Relaxed structures from a DFT study of interstitial Mo in BP (F-43m)

They can include metastable forms and reference structures, such as a clean host or a free molecule. Learned potentials proposed many of the starting structures, and made any amorphous part.

A periodic cell (B27MoP27, charge -2, net moment 2 μB), relaxed in DD-RSH-CAM:
55
Lattice="-6.8043 0 6.8043 0 6.8043 6.8043 -6.8043 6.8043 0" pbc="T T T"
B -2.264 2.263 0.021
B -4.54 4.539 0.021
B -6.804 6.802 0.004
B -2.259 0.015 2.266
B -4.536 2.265 2.274
B -0.014 2.259 2.269
B -6.79 4.541 2.268
B -2.268 4.536 2.275
B -4.545 6.786 2.267
P -3.402 3.4 3.402
P -5.677 5.674 3.401
P -7.931 7.93 3.401
B -4.539 0.012 4.548
B -6.792 2.264 4.547
B -4.538 4.537 4.544
B -0.012 4.537 4.547
B -6.804 6.802 4.549
B -2.265 6.789 4.547
B -9.07 9.067 4.544
B -8.999 4.621 4.659
B -4.61 8.989 4.663
P -5.675 3.4 5.673
P -7.921 5.684 5.68
P -3.402 5.673 5.672
P -10.206 7.932 5.672
P -5.687 7.92 5.679
P -7.933 10.204 5.673
B -4.543 2.259 6.794
B -6.805 4.543 6.815
B -2.262 4.54 6.795
B -9.06 6.802 6.812
B -4.547 6.803 6.812
B -6.803 9.061 6.814
P -10.206 10.203 7.831
P -7.933 3.401 7.93
P -10.206 5.674 7.929
P -5.68 5.676 7.92
P -12.471 7.941 7.938
P -7.927 7.93 7.92
P -3.401 7.932 7.928
P -5.675 10.204 7.929
P -7.942 12.468 7.938
B -4.61 4.62 9.008
B -9.005 8.979 9.005
B -6.803 6.803 9.068
P -7.935 5.671 10.208
P -10.209 7.832 10.19
P -5.673 7.934 10.208
P -12.574 10.201 10.194
Mo -10.206 10.205 10.206
P -7.838 10.21 10.195
P -10.201 12.577 10.194
P -7.946 7.945 12.464
P -12.467 12.464 12.464
P -10.208 10.204 12.581

A periodic cell (B27MoP27, charge -4), relaxed in DD-RSH-CAM:
55
Lattice="-6.8043 0 6.8043 0 6.8043 6.8043 -6.8043 6.8043 0" pbc="T T T"
B -2.264 2.267 0.027
B -4.536 4.531 0.026
B -6.802 6.801 0.016
B -2.281 0.011 2.274
B -0.008 2.276 2.273
B -6.797 4.529 2.274
B -2.264 4.538 2.278
B -4.525 6.791 2.275
P -3.403 3.4 3.393
P -5.675 5.675 3.405
P -7.934 7.932 3.402
B -4.549 0.018 4.544
B -6.8 2.267 4.547
B -4.533 4.54 4.544
B -6.806 6.804 4.545
B -2.25 6.781 4.544
B -9.075 9.066 4.543
B -6.81 11.335 4.548
B -9.048 4.629 4.716
B -4.524 8.945 4.728
P -5.673 3.407 5.674
P -7.931 5.675 5.661
P -3.409 5.679 5.668
P -10.2 7.929 5.668
P -5.68 7.934 5.66
P -7.938 10.198 5.675
B -2.276 4.537 6.8
B -6.807 4.555 6.808
B -9.048 6.797 6.801
B -4.563 6.811 6.798
B -11.336 9.069 6.799
B -6.803 9.051 6.811
P -7.926 3.415 7.923
P -10.191 5.674 7.919
P -5.688 5.683 7.893
P -12.461 7.947 7.946
P -7.925 7.927 7.9
P -3.418 7.93 7.916
P -10.209 10.204 7.852
P -5.682 10.191 7.924
P -7.954 12.464 7.946
B -4.649 4.678 9.024
B -6.805 6.803 9.041
B -8.965 8.935 9.032
B -4.539 9.065 9.081
P -7.926 5.668 10.198
P -10.179 7.844 10.2
P -5.681 7.936 10.198
Mo -10.217 10.205 10.204
P -7.861 10.168 10.171
P -12.556 10.256 10.157
P -10.237 12.562 10.193
P -7.945 7.947 12.465
P -12.465 12.459 12.463
P -10.202 10.201 12.582

A periodic cell (B27MoP27, charge -3, net moment 1 μB), relaxed in DD-RSH-CAM:
55
Lattice="-6.8043 0 6.8043 0 6.8043 6.8043 -6.8043 6.8043 0" pbc="T T T"
B -2.266 2.265 0.023
B -4.538 4.536 0.023
B -6.804 6.803 0.018
B -2.273 0.013 2.269
B -0.013 2.271 2.27
B -6.792 4.529 2.27
B -4.531 6.788 2.269
P -3.402 3.401 3.387
P -5.672 5.671 3.4
P -7.936 7.933 3.401
B -4.546 0.017 4.55
B -4.534 4.533 4.542
B -6.804 6.802 4.541
B -2.258 6.784 4.549
B -9.076 9.072 4.542
B -6.788 2.257 4.552
B -0.016 4.544 4.553
B -9.017 4.596 4.705
B -4.593 9.011 4.706
P -5.671 3.406 5.673
P -7.927 5.68 5.664
P -3.408 5.669 5.671
P -10.2 7.935 5.672
P -5.681 7.925 5.664
P -7.938 10.198 5.672
B -4.534 2.268 6.796
B -6.809 4.548 6.804
B -2.269 4.533 6.796
B -9.056 6.799 6.803
B -4.552 6.805 6.803
B -6.798 9.058 6.803
P -10.205 10.204 7.85
P -7.934 3.41 7.922
P -10.196 5.673 7.919
P -5.685 5.678 7.897
P -12.462 7.948 7.943
P -7.922 7.926 7.897
P -3.413 7.932 7.919
P -5.674 10.195 7.922
P -7.951 12.461 7.943
B -4.65 4.663 9.047
B -6.804 6.802 9.043
B -8.959 8.941 9.044
B -9.067 4.542 9.078
B -4.541 9.064 9.078
P -7.931 5.673 10.201
P -10.172 7.835 10.182
P -5.678 7.931 10.201
P -12.574 10.234 10.19
Mo -10.206 10.204 10.203
P -7.839 10.175 10.19
P -10.24 12.574 10.184
P -7.946 7.943 12.467
P -12.467 12.467 12.468
P -10.206 10.205 12.582

A periodic cell (B27MoP27, charge +3, net moment 1 μB), relaxed in DD-RSH-CAM:
55
Lattice="-6.8043 0 6.8043 0 6.8043 6.8043 -6.8043 6.8043 0" pbc="T T T"
B -2.252 2.254 0.011
B -4.552 4.547 0.011
B -6.804 6.802 0.007
B -2.245 0.024 2.243
B -0.03 2.241 2.242
B -6.774 4.559 2.242
B -4.559 6.776 2.243
B -4.534 2.269 2.274
B -2.27 4.532 2.274
P -3.402 3.4 3.4
P -5.665 5.664 3.407
P -7.943 7.941 3.407
B -2.274 2.272 4.537
B -4.53 4.528 4.537
B -6.804 6.803 4.517
B -4.556 0.02 4.568
B -6.781 2.246 4.57
B -0.023 4.554 4.57
B -8.946 4.654 4.554
B -2.248 6.781 4.568
B -4.662 8.951 4.553
P -5.664 3.402 5.667
P -7.892 5.715 5.743
P -3.403 5.661 5.666
P -10.205 7.944 5.666
P -5.716 7.891 5.743
P -7.944 10.203 5.667
B -4.564 2.238 6.776
B -6.791 4.513 6.818
B -2.24 4.563 6.776
B -9.095 6.816 6.818
B -4.514 6.789 6.817
B -6.817 9.092 6.818
P -10.206 10.205 7.742
P -7.945 3.407 7.942
P -10.201 5.659 7.942
P -5.693 5.696 7.932
P -12.48 7.932 7.933
P -7.915 7.91 7.932
P -3.408 7.945 7.942
P -5.663 10.198 7.942
P -7.933 12.477 7.933
B -4.563 4.536 8.949
B -9.047 9.067 8.949
B -6.804 6.803 9.105
P -7.945 5.661 10.209
P -5.664 7.944 10.209
Mo -10.206 10.205 10.205
P -10.266 7.768 10.257
P -12.644 10.152 10.25
P -7.769 10.258 10.251
P -10.146 12.641 10.258
P -7.935 7.933 12.477
P -12.478 12.476 12.477
P -10.206 10.205 12.599
